Relaxed structures: PdNi4

Films of PdNi4 with (10-11) faces were cut to different thicknesses. Each has the bulk's composition, and bare surfaces. Indices refer to the conventional cell of the ordered crystal (R-3m). On the cubic axes of the simpler crystal in which Ni and Pd aren't told apart, (10-11) is of the type {733}. The in-plane lattice was held at the bulk's, and all atoms relaxed.

The (10-11) surface of PdNi4 (R-3m), 4.4 Å film, spin-polarized, relaxed in PBEsol:
10
Lattice="2.545 0 0 -1.2725 10.1858 0 0 0 16.9764" pbc="T T F"
Ni 1.272 8.01 6.692
Ni 0 4.003 7.275
Pd 0 10.086 7.286
Ni 1.272 5.939 7.714
Ni 0 1.882 8.278
Ni 0 7.826 8.699
Ni 1.272 3.77 9.262
Ni 0 5.706 9.701
Pd 1.272 9.809 9.69
Ni 1.272 1.699 10.284

The (10-11) surface of PdNi4 (R-3m), 6.6 Å film, spin-polarized, relaxed in PBEsol:
15
Lattice="2.545 0 0 -1.2725 10.1858 0 0 0 19.1747" pbc="T T F"
Ni 1.272 7.986 6.759
Ni 0 4.023 7.224
Pd 0 10.119 7.209
Ni 1.272 5.914 7.876
Ni 0 1.917 8.285
Ni 0 7.81 8.75
Ni 1.272 3.801 9.204
Pd 1.272 9.868 9.587
Ni 0 5.749 9.97
Ni 1.272 1.74 10.425
Ni 1.272 7.633 10.889
Ni 0 3.636 11.298
Ni 1.272 5.527 11.951
Pd 0 9.617 11.966
Ni 0 1.564 12.416

The (10-11) surface of PdNi4 (R-3m), 8.8 Å film, spin-polarized, relaxed in PBEsol:
20
Lattice="2.545 0 0 -1.2725 10.1858 0 0 0 21.373" pbc="T T F"
Ni 1.272 8.019 6.821
Ni 0 4.044 7.244
Pd 0 10.173 7.152
Ni 1.272 5.917 7.931
Ni 0 1.948 8.302
Ni 0 7.794 8.8
Ni 1.272 3.818 9.237
Pd 1.272 9.897 9.511
Ni 0 5.744 10.058
Ni 1.272 1.745 10.461
Ni 1.272 7.646 10.912
Ni 0 3.647 11.315
Pd 0 9.68 11.862
Ni 1.272 5.573 12.136
Ni 0 1.597 12.573
Ni 0 7.443 13.071
Ni 1.272 3.474 13.442
Ni 0 5.347 14.129
Pd 1.272 9.404 14.221
Ni 1.272 1.372 14.552
